RuCo3Cu (R3m)

The starting structure is that of Co (Fm-3m), with 1/5 of the Co replaced by Ru and 1/5 of the Co replaced by Cu in one ordered arrangement.

Method
We optimised the atoms and lattice with plane-wave PBEsol in our DFT code, keeping the symmetry. We then ran r2SCAN (VASP) on the result. For comparison we relaxed it with the machine-learned potential PET-OMat-S.

Computing times, on virtual CPUs of a shared AMD EPYC server
Method | k-points | One run
PBEsol (our DFT code) | 17×17×17 | 2.3 min on 6 CPUs
r2SCAN (VASP) | 17×17×17 | not given
PET-OMat-S | n/a | under 1 s on 1 CPU
PBEsol+DMFT (w2dynamics) | 16×16×16 | not given
One run is the wall time to compute the 5-atom cell from scratch, at fixed geometry with those k-points, plus any analysis of its bands, orbitals and charges, which differs between methods. DMFT's k-points and times are for primitive cells, which can have fewer atoms, and one run covers its bands and all the iterations of its loop.

The density of states is a broadened average over interpolated bands, and can be 20% or more from the value at the Fermi level itself. Bulk RuCo3Cu was computed with parallel spins. At its relaxed geometry under PBEsol, one antiparallel start ends within 15 meV per magnetic atom, so the true order is left open.

Structure
The crystal is trigonal (R3m). Its primitive cell in POSCAR format:
RuCo3Cu
1.0
1.2664 2.1935 0
-1.2664 2.1935 0
0 -1.4623 10.2182
Co Cu Ru
3 1 1
Direct
0.9993 0.9993 0.9978
0.3973 0.3973 0.1919
0.6033 0.6033 0.8098
0.2028 0.2028 0.6085
0.7973 0.7973 0.3919

Stability
At 0 K, PBEsol finds no imaginary vibration at the zone centre. In PBEsol it is unstable against its elements.

Properties
Property | Method and value
Formation energy (eV/atom) | PBEsol gives 0.162, PET-OMat-S gives 0.152
Spin moment per atom (μB) | PBEsol gives 0.91, r2SCAN gives 1.20
Volume per atom (Å³) | PBEsol gives 11.35, PET-OMat-S gives 11.84
Bulk modulus (GPa) | PBEsol gives 229, PET-OMat-S gives 188
Density of states at E_F (states/eV per atom) | PBEsol gives 1.12, r2SCAN gives 0.81
Shear modulus (GPa) | PBEsol gives 107, PET-OMat-S gives 92

It has no band gap in PBEsol, and the states at the Fermi level are mainly Co d and Ru d. Dynamical mean-field theory (PBEsol+DMFT in w2dynamics; U = 7.3 eV and J = 0.88 eV on Co d; U = 4.7 eV and J = 0.62 eV on Ru d) describes the paramagnet at 600 K. Such results depend on U and J. The paramagnet is a Fermi liquid. It has a mass enhancement of 2.1 and unscreened d moments of up to 0.9 μB.